Pt5Pd3Si8 (Pm)

The starting structure is that of PtSi (Pnma), with 3/8 of the Pt replaced by Pd in one ordered arrangement.

We optimised the atoms and lattice with plane-wave PBEsol in VASP, keeping the symmetry. For comparison we relaxed it with the machine-learned potential PET-OMAD-S.

Computing times, on virtual CPUs of a shared server
Method | k-points | One run
PBEsol (VASP) | 5×8×3 | 4 min on 2 CPUs
PET-OMAD-S | n/a | under 1 s on 1 CPU
One run is the wall time to compute the 16-atom cell from scratch, at fixed geometry with those k-points, plus any analysis of its bands, orbitals and charges, which differs between methods.

The density of states is a broadened average over interpolated bands, and can be 20% or more from the value at the Fermi level itself.

Monoclinic, Pm (No. 6), with a = 5.560 Å, b = 3.563 Å, c = 11.932 Å, β = 90.0°
Si 1a (0.681, 0, 0.9578), 1b (0.319, 1/2, 0.5418), 1a (0.176, 0, 0.7904), 1b (0.823, 1/2, 0.7083), 1a (0.675, 0, 0.4606), 1b (0.322, 1/2, 0.0398), 1a (0.182, 0, 0.2915), 1b (0.822, 1/2, 0.2098)
Pd 1a (0.503, 0, 0.6560), 1b (0.498, 1/2, 0.8449), 1b (0.998, 1/2, 0.4042)
Pt 1a (0.002, 0, 0.5956), 1b (0.999, 1/2, 0.9031), 1a (0.500, 0, 0.1536), 1b (0.500, 1/2, 0.3467), 1a (0.000, 0, 0.0959)

Method | Formation energy (eV/atom) | Volume per atom (Å³) | Bulk modulus (GPa) | Density of states within 0.4 eV of E_F (states/eV per atom)
PBEsol | −0.703 | 14.77 | n/a | 0.25
PET-OMAD-S | −0.700 | 14.75 | 175 | n/a

It has no band gap in PBEsol.

At 0 K, PET-OMAD-S finds no imaginary vibration in a supercell of 64 atoms.